MoRhCu4 (F-43m)

MoRhCu4 was modelled from TiRhCu4 (F-43m) by replacing Ti by Mo.

How was it computed?
r2SCAN: meta-GGA DFT (our DFT code), gave the structure
HSE06: hybrid DFT (our DFT code), relaxed for itself

Computing times, on virtual CPUs of a shared AMD EPYC server
Method | k-points | One run
r2SCAN (our DFT code) | 10×10×10 | 53 s on 1 CPU
SCAN (GPAW) | 10×10×10 | not given
HSE06 (our DFT code) | 8×8×8 | 44 s on 6 CPUs
HISS (our DFT code) | 8×8×8 | 50 s on 6 CPUs
One run is the wall time to compute the 6-atom cell from scratch, at fixed geometry with those k-points, plus any analysis of its bands, orbitals and charges, which differs between methods.

The plasma energy is the unscreened one, from the bands' slopes on the Fermi surface, which was sampled on a fine grid of its own, and not on the k-mesh. It is not the plasmon's energy, which is shifted by transitions between bands. Among metals that have been measured, Drude fits to optical data mostly come within 10% of such values for simple and noble metals. They are up to about 40% lower for transition metals and their compounds, and lower still for strongly correlated ones. The resistivity is only the part that phonons cause in a perfect, ordered crystal, by the Boltzmann equation with harmonic phonons and no thermal expansion. In tests, half of 74 compounds measured 1.1 to 2 times r2SCAN's value, or 1.2 to 2.1 times PBEsol's, in part from their defects. A quarter measured more, carbides often several times as much, and a few about a third less than was computed. With a mean free path under about 3 nm a real metal's resistivity begins to saturate. That is left out, and may be why PBEsol puts titanium's and vanadium's about 25% high. Vanadium's is 60% high in r2SCAN, which makes its coupling too strong. HSE06 tends to make a metal's bands too wide and its moments too large, so a GGA is often nearer to measurement.

Where are the atoms?
The crystal is cubic (F-43m). Its primitive cell in JSON:
{"lattice_angstrom": [[0.0, 3.3327, 3.3327], [3.3327, 0.0, 3.3327], [3.3327, 3.3327, 0.0]], "species": ["Mo", "Cu", "Cu", "Cu", "Cu", "Rh"], "fractional": [[0.0, 0.0, 0.0], [0.3752, 0.8745, 0.3752], [0.3752, 0.3752, 0.8745], [0.3752, 0.3752, 0.3752], [0.8745, 0.3752, 0.3752], [0.75, 0.75, 0.75]]}

What is known of its stability?
At 0 K, r2SCAN finds no imaginary vibration in a supercell of 384 atoms. In r2SCAN it is unstable against its elements.

What does the calculation predict?
Formation energy (eV/atom): r2SCAN gives 0.114, HSE06 gives 0.202
Volume per atom (Å³): r2SCAN gives 12.34, HSE06 gives 12.43
Resistivity from phonons at 300 K (mean over directions), in μΩ cm: r2SCAN gives 85.6
Drude plasma energy (mean over directions), in eV: r2SCAN gives 3.73

It has no band gap in r2SCAN, and the states at the Fermi level are mainly Mo d and Rh d. It has none in HSE06 or HISS either.